Sc4TiIn5 (P4/mmm)

The starting structure is a calculated one from the Alexandria database (agm003638609).

We optimised the atoms and lattice with plane-wave r2SCAN in our DFT code, keeping the symmetry. We then ran the hybrid HSE06 (our DFT code) on the result. For comparison we relaxed it with PBEsol (our DFT code).

Computing times, on virtual CPUs of a shared AMD EPYC server
Method | k-points | One run
r2SCAN (our DFT code) | 10×10×2 | 90 s on 2 CPUs
r2SCAN (VASP) | 10×10×2 | not given
PBEsol (our DFT code) | 10×10×2 | 59 s on 2 CPUs
r2SCAN+rVV10 (our DFT code) | 10×10×2 | 52 s on 2 CPUs
HSE06 (our DFT code) | 10×10×2 | 3 min on 12 CPUs
HISS (our DFT code) | 10×10×2 | 2.7 min on 12 CPUs
PBEsol+DMFT (w2dynamics) | 12×12×2 | not given
One run is the wall time to compute the 10-atom cell from scratch, at fixed geometry with those k-points, plus any analysis of its bands, orbitals and charges, which differs between methods. DMFT's k-points and times are for primitive cells, which can have fewer atoms, and one run covers its bands and all the iterations of its loop.

r2SCAN tends to overstate a metal's moments. HSE06 tends to make a metal's bands too wide and its moments too large, so a GGA is often nearer to measurement. The density of states is a broadened average over interpolated bands, and can be 20% or more from the value at the Fermi level itself. The spins were started parallel, and another order may lie lower.

The crystal is tetragonal (P4/mmm). Its primitive cell in extended XYZ format, in Å:
10
Lattice="3.1474 0 0 0 3.1474 0 0 0 21.7686" pbc="T T T"
Sc 0 0 4.244
Sc 0 0 17.524
Sc 0 0 8.672
Sc 0 0 13.096
Ti 0 0 0
In 1.574 1.574 10.884
In 1.574 1.574 2.027
In 1.574 1.574 19.742
In 1.574 1.574 6.463
In 1.574 1.574 15.306

Property | Method and value
Formation energy (eV/atom) | r2SCAN gives −0.502, PBEsol gives −0.438
Spin moment per atom (μB) | r2SCAN gives 0.27, HSE06 gives 0.34, PBEsol gives 0.16
Volume per atom (Å³) | r2SCAN gives 21.56, PBEsol gives 20.86
Bulk modulus (GPa) | PBEsol gives 80
Density of states at E_F (states/eV per atom) | r2SCAN gives 0.56, HSE06 gives 0.42, PBEsol gives 0.74
Shear modulus (GPa) | PBEsol gives 47

It has no band gap in r2SCAN. It has none in HSE06 or HISS either. In VASP, r2SCAN converged to another spin state. In VASP, PBEsol converged to another spin state. Local-orbital PBEsol in the program SIESTA disagrees on the density of states at E_F, giving 1.05 states/eV per atom. Dynamical mean-field theory (PBEsol+DMFT in w2dynamics; U = 3.7 eV and J = 0.57 eV on Ti d) describes the paramagnet at 600 K. Such results depend on U and J. The paramagnet is a Fermi liquid. It has a mass enhancement of 1.1 and no large unscreened d moment.

At 0 K, PBEsol finds no imaginary vibration at the zone centre.